Relaxed structures: Cu2CdHfSe4

A uniaxial stress strained Cu2CdHfSe4 along [001]. Positive strain is tensile. The atoms and the rest of the lattice relaxed, so that the only stress is the imposed one.

Cu2CdHfSe4 (I-42m), relaxed in HSE06 (VASP):
{"group": "I-42m", "cell": {"a": 5.881, "c": 11.453}, "sites": [["Cd", "2a", 0, 0, 0], ["Cu", "4d", 0, 0.5, 0.25], ["Hf", "2b", 0, 0, 0.5], ["Se", "8i", 0.2397, 0.2397, 0.6347]]}

Cu2CdHfSe4 (I-42m), relaxed in PBEsol (Quantum ESPRESSO):
{"group": "I-42m", "cell": {"a": 5.786, "c": 11.331}, "sites": [["Cd", "2a", 0, 0, 0], ["Cu", "4d", 0, 0.5, 0.25], ["Hf", "2b", 0, 0, 0.5], ["Se", "8i", 0.2421, 0.2421, 0.6388]]}

Cu2CdHfSe4 (I-42m), relaxed in r2SCAN (VASP):
{"group": "I-42m", "cell": {"a": 5.85, "c": 11.382}, "sites": [["Cd", "2a", 0, 0, 0], ["Cu", "4d", 0, 0.5, 0.25], ["Hf", "2b", 0, 0, 0.5], ["Se", "8i", 0.2401, 0.2401, 0.6369]]}

Cu2CdHfSe4 (I-42m), -1% uniaxial strain along [001], relaxed in HSE06 (VASP):
{"group": "I-42m", "cell": {"a": 5.903, "c": 11.338}, "sites": [["Cd", "2a", 0, 0, 0], ["Cu", "4d", 0, 0.5, 0.25], ["Hf", "2b", 0, 0, 0.5], ["Se", "8i", 0.2397, 0.2397, 0.6349]]}

Cu2CdHfSe4 (I-42m), -1% uniaxial strain along [001], relaxed in PBEsol (Quantum ESPRESSO):
{"group": "I-42m", "cell": {"a": 5.811, "c": 11.216}, "sites": [["Cd", "2a", 0, 0, 0], ["Cu", "4d", 0, 0.5, 0.25], ["Hf", "2b", 0, 0, 0.5], ["Se", "8i", 0.2422, 0.2422, 0.639]]}

Cu2CdHfSe4 (I-42m), -1% uniaxial strain along [001], relaxed in r2SCAN (VASP):
{"group": "I-42m", "cell": {"a": 5.873, "c": 11.269}, "sites": [["Cd", "2a", 0, 0, 0], ["Cu", "4d", 0, 0.5, 0.25], ["Hf", "2b", 0, 0, 0.5], ["Se", "8i", 0.2402, 0.2402, 0.6371]]}

Cu2CdHfSe4 (I-42m), -0.5% uniaxial strain along [001], relaxed in HSE06 (VASP):
{"group": "I-42m", "cell": {"a": 5.891, "c": 11.395}, "sites": [["Cd", "2a", 0, 0, 0], ["Cu", "4d", 0, 0.5, 0.25], ["Hf", "2b", 0, 0, 0.5], ["Se", "8i", 0.2397, 0.2397, 0.6348]]}

Cu2CdHfSe4 (I-42m), -0.5% uniaxial strain along [001], relaxed in PBEsol (Quantum ESPRESSO):
{"group": "I-42m", "cell": {"a": 5.799, "c": 11.273}, "sites": [["Cd", "2a", 0, 0, 0], ["Cu", "4d", 0, 0.5, 0.25], ["Hf", "2b", 0, 0, 0.5], ["Se", "8i", 0.2422, 0.2422, 0.6389]]}

Cu2CdHfSe4 (I-42m), -0.5% uniaxial strain along [001], relaxed in r2SCAN (VASP):
{"group": "I-42m", "cell": {"a": 5.861, "c": 11.326}, "sites": [["Cd", "2a", 0, 0, 0], ["Cu", "4d", 0, 0.5, 0.25], ["Hf", "2b", 0, 0, 0.5], ["Se", "8i", 0.2402, 0.2402, 0.637]]}

Cu2CdHfSe4 (I-42m), +0.5% uniaxial strain along [001], relaxed in HSE06 (VASP):
{"group": "I-42m", "cell": {"a": 5.869, "c": 11.51}, "sites": [["Cd", "2a", 0, 0, 0], ["Cu", "4d", 0, 0.5, 0.25], ["Hf", "2b", 0, 0, 0.5], ["Se", "8i", 0.2396, 0.2396, 0.6346]]}

Cu2CdHfSe4 (I-42m), +0.5% uniaxial strain along [001], relaxed in PBEsol (Quantum ESPRESSO):
{"group": "I-42m", "cell": {"a": 5.774, "c": 11.386}, "sites": [["Cd", "2a", 0, 0, 0], ["Cu", "4d", 0, 0.5, 0.25], ["Hf", "2b", 0, 0, 0.5], ["Se", "8i", 0.2421, 0.2421, 0.6387]]}

Cu2CdHfSe4 (I-42m), +0.5% uniaxial strain along [001], relaxed in r2SCAN (VASP):
{"group": "I-42m", "cell": {"a": 5.838, "c": 11.439}, "sites": [["Cd", "2a", 0, 0, 0], ["Cu", "4d", 0, 0.5, 0.25], ["Hf", "2b", 0, 0, 0.5], ["Se", "8i", 0.2401, 0.2401, 0.6368]]}

Cu2CdHfSe4 (I-42m), +1% uniaxial strain along [001], relaxed in HSE06 (VASP):
{"group": "I-42m", "cell": {"a": 5.857, "c": 11.567}, "sites": [["Cd", "2a", 0, 0, 0], ["Cu", "4d", 0, 0.5, 0.25], ["Hf", "2b", 0, 0, 0.5], ["Se", "8i", 0.2396, 0.2396, 0.6344]]}

Cu2CdHfSe4 (I-42m), +1% uniaxial strain along [001], relaxed in PBEsol (Quantum ESPRESSO):
{"group": "I-42m", "cell": {"a": 5.762, "c": 11.443}, "sites": [["Cd", "2a", 0, 0, 0], ["Cu", "4d", 0, 0.5, 0.25], ["Hf", "2b", 0, 0, 0.5], ["Se", "8i", 0.242, 0.242, 0.6386]]}

Cu2CdHfSe4 (I-42m), +1% uniaxial strain along [001], relaxed in r2SCAN (VASP):
{"group": "I-42m", "cell": {"a": 5.827, "c": 11.496}, "sites": [["Cd", "2a", 0, 0, 0], ["Cu", "4d", 0, 0.5, 0.25], ["Hf", "2b", 0, 0, 0.5], ["Se", "8i", 0.24, 0.24, 0.6367]]}

Cu2CdHfSe4 (I-42m), +1% uniaxial strain along [001], other dimensions held, relaxed in HSE06 (VASP):
{"group": "I-42m", "cell": {"a": 5.881, "c": 11.567}, "sites": [["Cd", "2a", 0, 0, 0], ["Cu", "4d", 0, 0.5, 0.25], ["Hf", "2b", 0, 0, 0.5], ["Se", "8i", 0.2394, 0.2394, 0.6342]]}

Cu2CdHfSe4 (I-42m), +1% uniaxial strain along [001], other dimensions held, relaxed in PBEsol (Quantum ESPRESSO):
{"group": "I-42m", "cell": {"a": 5.787, "c": 11.443}, "sites": [["Cd", "2a", 0, 0, 0], ["Cu", "4d", 0, 0.5, 0.25], ["Hf", "2b", 0, 0, 0.5], ["Se", "8i", 0.2418, 0.2418, 0.6384]]}

Cu2CdHfSe4 (I-42m), +1% uniaxial strain along [001], other dimensions held, relaxed in r2SCAN (VASP):
{"group": "I-42m", "cell": {"a": 5.85, "c": 11.496}, "sites": [["Cd", "2a", 0, 0, 0], ["Cu", "4d", 0, 0.5, 0.25], ["Hf", "2b", 0, 0, 0.5], ["Se", "8i", 0.2398, 0.2398, 0.6365]]}
